Crystal record: CrAu2 (Pnma)

This crystal was derived from CrRh2 (Pnma) by replacing Rh by Au.

PBEsol: plane-wave DFT (our DFT code), gave the structure
HSE06: hybrid DFT (our DFT code), relaxed for itself
MACE-MPA-0: machine-learned potential, relaxed for itself

Computing times, on virtual CPUs of a shared AMD EPYC server
Method | k-points | One run
PBEsol (our DFT code) | 7×8×4 | 1.8 min on 2 CPUs
r2SCAN (our DFT code) | 7×8×4 | 2.4 min on 2 CPUs
TM (VASP) | 7×8×4 | not given
HSE06 (our DFT code) | 7×8×4 | 93 s on 16 CPUs
MACE-MPA-0 | n/a | under 1 s on 1 CPU
One run is the wall time to compute the 12-atom cell from scratch, at fixed geometry with those k-points, plus any analysis of its bands, orbitals and charges, which differs between methods.

HSE06 tends to make a metal's bands too wide and its moments too large, so a GGA is often nearer to measurement. The density of states is a broadened average over interpolated bands, and can be 20% or more from the value at the Fermi level itself. Bulk CrAu2 was computed with parallel spins. At its relaxed geometry under PBEsol, the lower of two antiparallel starts ends about 145 meV per magnetic atom lower, so the moment, gap and stability given are not the ground state's.

data_CrAu2
_symmetry_space_group_name_H-M 'Pnma'
_symmetry_Int_Tables_number 62
_cell_length_a 5.006
_cell_length_b 4.642
_cell_length_c 8.408
_cell_angle_alpha 90
_cell_angle_beta 90
_cell_angle_gamma 90
loop_
_atom_site_label
_atom_site_fract_x
_atom_site_fract_y
_atom_site_fract_z
Cr1 0.1665 0.25 0.8443
Au1 0.1545 0.25 0.1737
Au2 0.1667 0.25 0.5132

At 0 K, PBEsol finds no imaginary vibration at the zone centre. In PBEsol it is unstable against its elements.

Formation energy (eV/atom): PBEsol gives 0.197, HSE06 gives −0.075, MACE-MPA-0 gives 0.117
Spin moment per atom (μB): PBEsol gives 1.28, HSE06 gives 1.48
Volume per atom (Å³): PBEsol gives 16.28, HSE06 gives 17.35, MACE-MPA-0 gives 17.34
Bulk modulus (GPa): PBEsol gives 141, MACE-MPA-0 gives 129
Density of states within 0.4 eV of E_F (states/eV per atom): PBEsol gives 0.85, HSE06 gives 0.30
Shear modulus (GPa): PBEsol gives 42, MACE-MPA-0 gives 37

It has no band gap in PBEsol, and the states at the Fermi level are mainly Cr d. It has none in HSE06 either.